ZnCd2Ge3As6 (C2)

This crystal was built from ZnGeAs2 (P-4m2) by replacing 66.7% of the Zn by Cd in an ordered pattern.

We optimised the atoms and lattice with plane-wave r2SCAN, keeping the symmetry. For comparison we relaxed it with the hybrid HSE06 and PBEsol.

Computing times, on virtual CPUs of a shared AMD EPYC server
Method | k-points | One run
r2SCAN | 6×6×4 | 2.9 min on 1 CPU
PBEsol | 6×6×4 | 2 min on 1 CPU
HSE06 | 6×6×4 | 2.2 min on 8 CPUs
One run is the wall time to compute the 12-atom cell from scratch, at fixed geometry with those k-points, plus any analysis of its bands, orbitals and charges, which differs between methods.

HSE06 tends to make a metal's bands too wide and its moments too large, so a GGA is often nearer to measurement. The density of states is a broadened average over interpolated bands, and can be 20% or more from the value at the Fermi level itself.

Formation energy (eV/atom): r2SCAN gives −0.118, HSE06 gives −0.121, PBEsol gives −0.023
Volume per atom (Å³): r2SCAN gives 24.42, HSE06 gives 24.52, PBEsol gives 24.17
Bulk modulus (GPa): PBEsol gives 62
Density of states within 0.4 eV of E_F (states/eV per atom): r2SCAN gives 0.13, HSE06 gives 0.07, PBEsol gives 0.18
Shear modulus (GPa): PBEsol gives 26

It has no band gap in r2SCAN, and the states at the Fermi level are mainly As p. It has none in HSE06 either.

At 0 K, r2SCAN finds no imaginary vibration at the zone centre. Its r2SCAN energy of mixing from ZnGeAs2 and CdGeAs2 in the P-4m2 structure is +8 meV/atom.

The crystal is monoclinic (C2). Its primitive cell in POSCAR format:
ZnCd2Ge3As6
1.0
-4.0475 4.0475 0
0.0007 -4.0468 5.9582
4.0509 4.0509 5.9616
Cd Zn Ge As
2 1 3 6
Direct
0.9993 0.0014 0.9948
0.3312 0.6652 0.3385
0.6678 0.3333 0.6667
0.0032 0.0022 0.5044
0.3343 0.6645 0.8289
0.6644 0.3333 0.1667
0.2505 0.0117 0.2558
0.5986 0.6634 0.5914
0.9106 0.3445 0.9108
0.8995 0.3222 0.4225
0.2685 0.0033 0.742
0.5721 0.655 0.0775